Computed properties of ScPd6Sn2 (P-62m)

The starting structure is a calculated one from the Alexandria database (agm005747481).

Method
Our DFT code relaxed the cell in r2SCAN, with our DFT code's soft PAW datasets, plane waves to 500 eV, Gaussian smearing of 0.1 eV. That geometry also served for the hybrid HSE06 (our DFT code). A copy was also relaxed with PBEsol (our DFT code) and the machine-learned potential SevenNet-0.

Computing times, on virtual CPUs of a shared AMD EPYC server
Method | k-points | One run
r2SCAN (our DFT code) | 5×5×10 | 68 s on 1 CPU
r2SCAN (VASP) | 5×5×10 | not given
PBEsol (our DFT code) | 5×5×10 | 37 s on 1 CPU
r2SCAN+SOC (our DFT code) | 5×5×10 | 80 s on 2 CPUs
SCAN+rVV10 (VASP) | 5×5×10 | not given
HSE06 (our DFT code) | 5×5×10 | 2 min on 8 CPUs
HSE12s (our DFT code) | 5×5×10 | 2.1 min on 8 CPUs
SevenNet-0 | n/a | under 1 s on 1 CPU
One run is the wall time to compute the 9-atom cell from scratch, at fixed geometry with those k-points, plus any analysis of its bands, orbitals and charges, which differs between methods.

HSE06 tends to make a metal's bands too wide and its moments too large, so a GGA is often nearer to measurement. The density of states is a broadened average over interpolated bands, and can be 20% or more from the value at the Fermi level itself.

Structure
The crystal is hexagonal (P-62m). Its primitive cell in fractional coordinates:
a, b, c = 7.484, 7.484, 3.114 Å; α, β, γ = 90°, 90°, 120°
Sc 0 0 0
Pd 0.3619 0 0
Pd 0.6381 0.6381 0
Pd 0 0.3619 0
Pd 0.708 0 0.5
Pd 0.292 0.292 0.5
Pd 0 0.708 0.5
Sn 0.3333 0.6667 0.5
Sn 0.6667 0.3333 0.5

Properties
Property | Method and value
Formation energy (eV/atom) | r2SCAN gives −0.620, PBEsol gives −0.631, SevenNet-0 gives −0.597
Volume per atom (Å³) | r2SCAN gives 16.79, PBEsol gives 16.38, SevenNet-0 gives 17.13
Bulk modulus (GPa) | PBEsol gives 150, SevenNet-0 gives 131
Density of states at E_F (states/eV per atom) | r2SCAN gives 0.27, HSE06 gives 0.20, PBEsol gives 0.32
Shear modulus (GPa) | PBEsol gives 46, SevenNet-0 gives 23
Debye temperature from elasticity (K) | PBEsol gives 277, SevenNet-0 gives 198
Highest phonon at Γ (cm⁻¹) | PBEsol gives 257, SevenNet-0 gives 214

It has no band gap in r2SCAN. It has none in HSE06 or HSE12s either.

Stability
At 0 K, PBEsol finds no imaginary vibration at the zone centre.